Relaxed structures: CrPt5As

In CrPt5As, one Pt atom in 20 (12-fold site) was replaced by Al, Pd or Au. All runs used one cell of 28 atoms, in which the atoms and the lattice relaxed.

Al substituting for Pt (12-fold site) in CrPt5As (P4/mmm), 1 in 20, spin-polarized, relaxed in PBEsol:
{"group": "I4/mmm", "cell": {"a": 7.799, "c": 14.271}, "sites": [["Al", "2b", 0, 0, 0.5], ["As", "4d", 0, 0.5, 0.25], ["As", "4e", 0, 0, 0.2516], ["Cr", "8h", 0.2432, 0.2432, 0], ["Pt", "2a", 0, 0, 0], ["Pt", "4c", 0, 0.5, 0], ["Pt", "16n", 0, 0.2465, 0.3714], ["Pt", "16n", 0, 0.2516, 0.1378]]}

Pd substituting for Pt (12-fold site) in CrPt5As (P4/mmm), 1 in 20, spin-polarized, relaxed in PBEsol:
{"group": "I4/mmm", "cell": {"a": 7.811, "c": 14.15}, "sites": [["As", "4d", 0, 0.5, 0.25], ["As", "4e", 0, 0, 0.2509], ["Cr", "8h", 0.2493, 0.2493, 0], ["Pd", "2b", 0, 0, 0.5], ["Pt", "2a", 0, 0, 0], ["Pt", "4c", 0, 0.5, 0], ["Pt", "16n", 0, 0.2498, 0.3638], ["Pt", "16n", 0, 0.2501, 0.1369]]}

Au substituting for Pt (12-fold site) in CrPt5As (P4/mmm), 1 in 20, spin-polarized, relaxed in PBEsol:
{"group": "I4/mmm", "cell": {"a": 7.831, "c": 14.177}, "sites": [["As", "4d", 0, 0.5, 0.25], ["As", "4e", 0, 0, 0.2506], ["Au", "2b", 0, 0, 0.5], ["Cr", "8h", 0.2464, 0.2464, 0], ["Pt", "2a", 0, 0, 0], ["Pt", "4c", 0, 0.5, 0], ["Pt", "16n", 0, 0.2497, 0.1372], ["Pt", "16n", 0, 0.2512, 0.3627]]}
